Triclinic K2CaTiSe4 from first principles

K2CaTiSe4 was built from K2CaHfSe4 (P2/m) by replacing Hf by Ti, then rearranging the Ca and Ti atoms into a pattern of space group P-1.

r2SCAN: meta-GGA DFT (VASP), gave the structure
HSE06: hybrid DFT (VASP), at the r2SCAN geometry

Computing times, on virtual CPUs of a shared AMD EPYC server
Method | k-points | One run
r2SCAN (VASP) | 3×3×2 | not given
r2SCAN (GPAW) | 3×3×2 | 54 min on 8 CPUs
r2SCAN0 (VASP) | 2×2×1 | not given
HSE06 (VASP) | 2×2×1 | not given
One run is the wall time to compute the 24-atom cell from scratch, at fixed geometry with those k-points, plus any analysis of its bands, orbitals and charges, which differs between methods.

data_K2CaTiSe4
_symmetry_space_group_name_H-M 'P-1'
_symmetry_Int_Tables_number 2
_cell_length_a 8.207
_cell_length_b 8.876
_cell_length_c 10.591
_cell_angle_alpha 69.42
_cell_angle_beta 79.4
_cell_angle_gamma 62.98
loop_
_atom_site_label
_atom_site_fract_x
_atom_site_fract_y
_atom_site_fract_z
K1 0.3315 0.0016 0.1482
K2 0 0 0.5
K3 0.5 0 0.5
K4 0.1704 0.0062 0.813
Ca1 0.83 0.5014 0.1632
Ti1 0.5 0.5 0.5
Se1 0.0464 0.7077 0.0272
Se2 0.6195 0.3121 0.3321
Se3 0.3406 0.2989 0.648
Se4 0.1744 0.2933 0.3064
Se5 0.4919 0.3105 0.0042
Se6 0.2191 0.69 0.3373
Ti2 0.3246 0.4944 0.1673
Ca2 0 0.5 0.5

At 0 K, the machine-learned potential PET-OMat-S finds no imaginary vibration in a supercell of 48 atoms.

Property | Method and value
Band gap (eV) | r2SCAN gives 1.18, HSE06 gives 1.85
Formation energy (eV/atom) | r2SCAN gives −1.616
Volume per atom (Å³) | r2SCAN gives 26.80
Harmonic-mean hole mass (m_e) | r2SCAN gives 0.52

In r2SCAN the gap is direct in this ordered cell; the valence edge is mainly Se p; the conduction edge is mainly Ti d. r2SCAN0 typically makes a semiconductor's gap 0.7 eV too wide. The hybrid r2SCAN0 in the program VASP disagrees on the band gap, giving 2.77 eV.